Relaxed structures: Mg3Sb2

In Mg3Sb2, a fraction x of the Sb atoms was replaced by As. Every composition used one cell of 10 atoms with 4 of these sites, and the atoms and the lattice relaxed.

Mg3Sb2 (C2/m), relaxed in LDA (GPAW):
{"group": "C2/m", "cell": {"a": 7.764, "b": 4.513, "c": 7.104, "beta": 90.19}, "sites": [["Mg", "2a", 0, 0, 0], ["Mg", "4i", 0.1673, 0.5, 0.3674], ["Sb", "4i", 0.1675, 0.5, 0.7753]]}

Mg3Sb2 (C2/m), relaxed in optB88-vdW (SIESTA):
{"group": "C2/m", "cell": {"a": 7.953, "b": 4.623, "c": 7.325, "beta": 90.24}, "sites": [["Mg", "2a", 0, 0, 0], ["Mg", "4i", 0.1672, 0.5, 0.368], ["Sb", "4i", 0.1677, 0.5, 0.7731]]}

Mg6Sb3As (Cm), relaxed in PBEsol (VASP):
{"group": "Cm", "cell": {"a": 16.015, "b": 4.516, "c": 7.727, "beta": 118.1}, "sites": [["As", "2a", 0.3814, 0.5, 0.2107], ["Mg", "2a", 0.1845, 0, 0.5202], ["Mg", "2a", 0.1873, 0.5, 0.0143], ["Mg", "2a", 0.3203, 0.5, 0.4742], ["Mg", "2a", 0.3219, 0, 0.0011], ["Mg", "2a", 0.4964, 0.5, 0.0096], ["Mg", "2a", 0.499, 0, 0.4929], ["Sb", "2a", 0.1105, 0, 0.7821], ["Sb", "2a", 0.1106, 0.5, 0.2763], ["Sb", "2a", 0.3881, 0, 0.7186]]}

Mg6Sb3As (Cm), relaxed in LDA (GPAW):
{"group": "Cm", "cell": {"a": 15.84, "b": 4.459, "c": 7.633, "beta": 118.07}, "sites": [["As", "2a", 0.3814, 0.5, 0.2108], ["Mg", "2a", 0.1843, 0, 0.5197], ["Mg", "2a", 0.1873, 0.5, 0.0148], ["Mg", "2a", 0.3201, 0.5, 0.4743], ["Mg", "2a", 0.3219, 0, 0.0007], ["Mg", "2a", 0.4966, 0.5, 0.0089], ["Mg", "2a", 0.499, 0, 0.4936], ["Sb", "2a", 0.1107, 0.5, 0.2767], ["Sb", "2a", 0.1111, 0, 0.7825], ["Sb", "2a", 0.3875, 0, 0.718]]}

Mg3SbAs (C2/m), unstable to distortion according to a learned potential, relaxed in PBEsol (VASP):
{"group": "C2/m", "cell": {"a": 15.738, "b": 4.446, "c": 7.609, "beta": 117.94}, "sites": [["As", "4i", 0.118, 0, 0.7912], ["Mg", "2a", 0, 0, 0], ["Mg", "2d", 0, 0.5, 0.5], ["Mg", "4i", 0.1808, 0.5, 0.997], ["Mg", "4i", 0.1815, 0, 0.5313], ["Sb", "4i", 0.1104, 0.5, 0.2786]]}

Mg3SbAs (C2/m), unstable to distortion according to a learned potential, relaxed in LDA (GPAW):
{"group": "C2/m", "cell": {"a": 15.557, "b": 4.395, "c": 7.513, "beta": 117.82}, "sites": [["As", "4i", 0.1181, 0, 0.7916], ["Mg", "2a", 0, 0, 0], ["Mg", "2d", 0, 0.5, 0.5], ["Mg", "4i", 0.181, 0.5, 0.9978], ["Mg", "4i", 0.1815, 0, 0.5307], ["Sb", "4i", 0.1108, 0.5, 0.2793]]}

Mg6SbAs3 (Cm), relaxed in PBEsol (VASP):
{"group": "Cm", "cell": {"a": 15.508, "b": 4.349, "c": 7.495, "beta": 118.48}, "sites": [["As", "2a", 0.1157, 0.5, 0.2851], ["As", "2a", 0.3833, 0.5, 0.2154], ["As", "2a", 0.3835, 0, 0.7152], ["Mg", "2a", 0.1837, 0, 0.5057], ["Mg", "2a", 0.1839, 0.5, 0.0295], ["Mg", "2a", 0.3214, 0, 0.9835], ["Mg", "2a", 0.3255, 0.5, 0.4971], ["Mg", "2a", 0.4969, 0, 0.4813], ["Mg", "2a", 0.4991, 0.5, 0.0124], ["Sb", "2a", 0.1069, 0, 0.7749]]}

Mg6SbAs3 (Cm), relaxed in LDA (GPAW):
{"group": "Cm", "cell": {"a": 15.346, "b": 4.301, "c": 7.413, "beta": 118.44}, "sites": [["As", "2a", 0.116, 0.5, 0.2853], ["As", "2a", 0.3831, 0, 0.7149], ["As", "2a", 0.3832, 0.5, 0.215], ["Mg", "2a", 0.1837, 0, 0.5059], ["Mg", "2a", 0.1838, 0.5, 0.029], ["Mg", "2a", 0.3212, 0, 0.9836], ["Mg", "2a", 0.3254, 0.5, 0.4966], ["Mg", "2a", 0.4973, 0, 0.4818], ["Mg", "2a", 0.499, 0.5, 0.0126], ["Sb", "2a", 0.1073, 0, 0.7753]]}

Mg6SbAs3 (Cm), relaxed in optB88-vdW (SIESTA):
{"group": "Cm", "cell": {"a": 15.737, "b": 4.397, "c": 7.573, "beta": 118.2}, "sites": [["As", "2a", 0.1164, 0.5, 0.2855], ["As", "2a", 0.3812, 0, 0.7121], ["As", "2a", 0.3829, 0.5, 0.2144], ["Mg", "2a", 0.1833, 0, 0.5054], ["Mg", "2a", 0.1847, 0.5, 0.0295], ["Mg", "2a", 0.3216, 0, 0.984], ["Mg", "2a", 0.3245, 0.5, 0.4958], ["Mg", "2a", 0.4967, 0, 0.4833], ["Mg", "2a", 0.4999, 0.5, 0.0126], ["Sb", "2a", 0.1087, 0, 0.7774]]}

Mg3As2 (C2/m), relaxed in PBEsol (VASP):
{"group": "C2/m", "cell": {"a": 7.365, "b": 4.271, "c": 6.682, "beta": 90.12}, "sites": [["As", "4i", 0.1674, 0.5, 0.7711], ["Mg", "2a", 0, 0, 0], ["Mg", "4i", 0.1669, 0.5, 0.3581]]}

Mg3As2 (C2/m), relaxed in LDA (GPAW):
{"group": "C2/m", "cell": {"a": 7.279, "b": 4.226, "c": 6.618, "beta": 90.21}, "sites": [["As", "4i", 0.1677, 0.5, 0.7708], ["Mg", "2a", 0, 0, 0], ["Mg", "4i", 0.167, 0.5, 0.3584]]}

Mg3As2 (C2/m), relaxed in optB88-vdW (SIESTA):
{"group": "C2/m", "cell": {"a": 7.439, "b": 4.319, "c": 6.787, "beta": 90.27}, "sites": [["As", "4i", 0.1681, 0.5, 0.7689], ["Mg", "2a", 0, 0, 0], ["Mg", "4i", 0.1667, 0.5, 0.3588]]}
